Relaxed structures: ZrTiO4

In ZrTiO4, every O atom was replaced by S or Se. Each began in the structure of ZrTiO4, and the atoms and the lattice relaxed within its symmetry.

ZrTiS4 (P-4m2), unstable to distortion according to a learned potential, relaxed in LDA:
{"group": "P-4m2", "cell": {"a": 4.238, "c": 6.135}, "sites": [["S", "2g", 0, 0.5, 0.2865], ["S", "2g", 0, 0.5, 0.8098], ["Ti", "1a", 0, 0, 0], ["Zr", "1c", 0.5, 0.5, 0.5]]}

ZrTiSe4 (P-4m2), unstable to distortion according to a learned potential, relaxed in LDA:
{"group": "P-4m2", "cell": {"a": 4.462, "c": 6.455}, "sites": [["Se", "2g", 0, 0.5, 0.2854], ["Se", "2g", 0, 0.5, 0.8054], ["Ti", "1a", 0, 0, 0], ["Zr", "1c", 0.5, 0.5, 0.5]]}
